Relaxed structures: FeNiB2

In FeNiB2, a fraction x of the Ni atoms was replaced by Pd. Every composition used one cell of 16 atoms with 4 of these sites, and the atoms and the lattice relaxed.

FePdB2 (Pmn21), relaxed in PBE (VASP):
{"group": "Pmn2_1", "cell": {"a": 3.153, "b": 5.637, "c": 4.102}, "sites": [["B", "2a", 0, 0.1827, 0.6066], ["B", "2a", 0, 0.7576, 0.8777], ["Fe", "2a", 0, 0.063, 0.1312], ["Pd", "2a", 0, 0.5882, 0.3844]]}
